Monoclinic Sr4Hf2ZrSnO12 from first principles

Sr4Hf2ZrSnO12 was built from Sr2HfZrO6 (C2/m; itself made from SrZrO3 by substitution) by rearranging the Zr and Hf atoms into a pattern of space group Pmna, then replacing 50% of the Zr by Sn in an ordered pattern.

PBEsol: plane-wave DFT (VASP), gave the structure
HSE06@PBE: hybrid DFT (GPAW), at the PBEsol geometry
MACE-MPA-0: machine-learned potential, relaxed for itself

Computing times, on virtual CPUs of a shared server
Method | k-points | One run
PBEsol (VASP) | 4×3×4 | not given
r2SCAN (VASP) | 4×3×4 | not given
HSE06@PBE (GPAW) | 2×2×2 | 3.3 min on 8 CPUs
MACE-MPA-0 | n/a | under 1 s on 1 CPU
One run is the wall time to compute the 20-atom cell from scratch, at fixed geometry with those k-points, plus any analysis of its bands, orbitals and charges, which differs between methods.

{"space_group": "P2/m (No. 10)", "abc_angstrom": [5.783, 5.758, 8.097], "angles": [90, 90.06, 90], "sites": [["O", "2m", 0.0782, 0, 0.7494], ["O", "2n", 0.577, 0.5, 0.2513], ["O", "4o", 0.25, 0.2499, 0.4588], ["O", "4o", 0.2487, 0.2493, 0.0432], ["Sr", "2m", 0.4898, 0, 0.251], ["Sr", "2n", 0.0084, 0.5, 0.2503], ["Sn", "1a", 0, 0, 0], ["Hf", "1h", 0.5, 0.5, 0.5], ["Hf", "1c", 0, 0, 0.5], ["Zr", "1e", 0.5, 0.5, 0]]}

Method | Band gap (eV) | Formation energy (eV/atom) | Volume per atom (Å³) | Harmonic-mean electron mass (m_e)
PBEsol | 4.11 | −3.203 | 13.48 | 0.518
HSE06@PBE | 6.00 | n/a | n/a | n/a
MACE-MPA-0 | n/a | −3.226 | 13.98 | n/a

In PBEsol the gap is direct in this ordered cell; the valence edge is mainly O p.

At 0 K, MACE-MPA-0 finds it unstable, with imaginary vibration at the zone centre (down to 63i cm⁻¹). Its PBEsol energy of mixing from Sr2HfZrO6 and Sr2HfSnO6 in the Pmna structure is −6 meV/atom.